Crystal record: Mg5ZnSe6 (P4/mmm)

Mg5ZnSe6 was built from Mg5ZnO6 (P4/mmm; itself made from MgO by substitution) by replacing O by Se.

Method
We optimised the atoms and lattice with plane-wave PBEsol in VASP, keeping the symmetry. We then ran the hybrid HSEsol (our DFT code) on the result. For comparison we relaxed it with PBE+U+D3(BJ) (our DFT code; an effective U of 5 eV on Zn d (orthogonalised atomic orbitals)).

Computing times, on virtual CPUs of a shared Intel Xeon (Granite Rapids) server
Method | k-points | One run
PBEsol (VASP) | 7×7×2 | not given
PBE+U+D3(BJ) (our DFT code) | 7×7×2 | 31 s on 1 CPU
r2SCAN (our DFT code) | 7×7×2 | 44 s on 1 CPU
HSEsol (our DFT code) | 4×4×1 | 3.1 min on 1 CPU
One run is the wall time to compute the 12-atom cell from scratch, at fixed geometry with those k-points, plus any analysis of its bands, orbitals and charges, which differs between methods.

Properties
Band gap (eV): PBEsol gives 0.54, HSEsol gives 1.38, PBE+U+D3(BJ) gives 0.67
Formation energy (eV/atom): PBEsol gives −1.114
Volume per atom (Å³): PBEsol gives 19.92, PBE+U+D3(BJ) gives 19.73
Bulk modulus (GPa): PBEsol gives 67, PBE+U+D3(BJ) gives 69
Harmonic-mean electron mass (m_e): PBEsol gives 0.311, PBE+U+D3(BJ) gives 0.321
Harmonic-mean hole mass (m_e): PBEsol gives 0.46, PBE+U+D3(BJ) gives 0.49

In PBEsol the gap is indirect; the valence edge is mainly Se p; the conduction edge is mainly Zn s and Mg s.

Stability
At 0 K, PBEsol finds it unstable, with imaginary vibration at the zone centre (down to 43i cm⁻¹).

Structure
The crystal is tetragonal (P4/mmm). Its primitive cell in POSCAR format:
Mg5ZnSe6
1.0
3.8339 0 0
0 3.8339 0
0 0 16.2623
Se Mg Zn
6 5 1
Direct
0 0 0
0.5 0.5 0.1678
0 0 0.3373
0.5 0.5 0.5
0 0 0.6627
0.5 0.5 0.8322
0 0 0.8319
0.5 0.5 0
0 0 0.1681
0.5 0.5 0.3356
0.5 0.5 0.6644
0 0 0.5

Mg has 6 Se at 2.67 to 2.75 Å; Zn has 6 Se at 2.65 to 2.71 Å.